Crystal record: Mg4ZnSe2Te3 (R3m)

This crystal was derived from Hg4ZnSe2Te3 (R3m; itself made from Hg4ZnTe5 by substitution) by replacing Hg by Mg.

How was it computed?
We optimised the atoms and lattice with plane-wave r2SCAN in our DFT code, keeping the symmetry. For comparison we relaxed it with the hybrid HSE06 (our DFT code), PBEsol (our DFT code) and AM05+U (VASP; U = 5 eV on Zn d).

Computing times, on virtual CPUs of a shared AMD EPYC server
Method | k-points | One run
r2SCAN (our DFT code) | 7×7×7 | 3 min on 1 CPU
PBEsol (our DFT code) | 7×7×7 | 2 min on 1 CPU
AM05+U (VASP) | 7×7×7 | not given
LAK (VASP) | 7×7×7 | not given
HSE03 (VASP) | 4×4×4 | not given
HSE06 (our DFT code) | 4×4×4 | 70 s on 4 CPUs
One run is the wall time to compute the 10-atom cell from scratch, at fixed geometry with those k-points, plus any analysis of its bands, orbitals and charges, which differs between methods. Semilocal runs correct the energies, forces and stresses of HSE06 (our DFT code) for a coarse k-mesh, and a single run's time leaves them out.

Spin-orbit coupling is left out of the properties listed below, though the crystal holds Te. The HSE06 k-mesh is coarse, which can put its gap about 0.1 eV off.

Where are the atoms?
The crystal is trigonal, R3m (No. 160, hexagonal axes), with a = 4.372 Å, c = 54.013 Å. Its sites are Zn 3a (0, 0, 0.4050); Se 3a (0, 0, 0.1459), 3a (0, 0, 0.7508); Te 3a (0, 0, 0.9517), 3a (0, 0, 0.5469), 3a (0, 0, 0.3562); Mg 3a (0, 0, 0.0032), 3a (0, 0, 0.5984), 3a (0, 0, 0.1935), 3a (0, 0, 0.7985). Zn has 3 Se at 2.61 and 1 Te at 2.64 Å.

What is known of its stability?
At 0 K, r2SCAN finds no imaginary vibration at the zone centre, though PBEsol finds a vibration that is very soft or unstable.

What does the calculation predict?
Property | r2SCAN | HSE06 | PBEsol | AM05+U
Band gap (eV) | 1.51 | 1.93 | 0.94 | 1.08
Formation energy (eV/atom) | −1.051 | −1.040 | −0.827 | n/a
Volume per atom (Å³) | 29.81 | 29.91 | 29.41 | 29.70
Bulk modulus (GPa) | n/a | n/a | 41 | n/a
Harmonic-mean electron mass (m_e) | 0.212 | 0.204 | 0.165 | 0.182
Harmonic-mean hole mass (m_e) | 0.52 | 0.49 | 0.43 | 0.45
Shear modulus (GPa) | n/a | n/a | 13 | n/a

In r2SCAN the gap is direct; the valence edge is mainly Te p.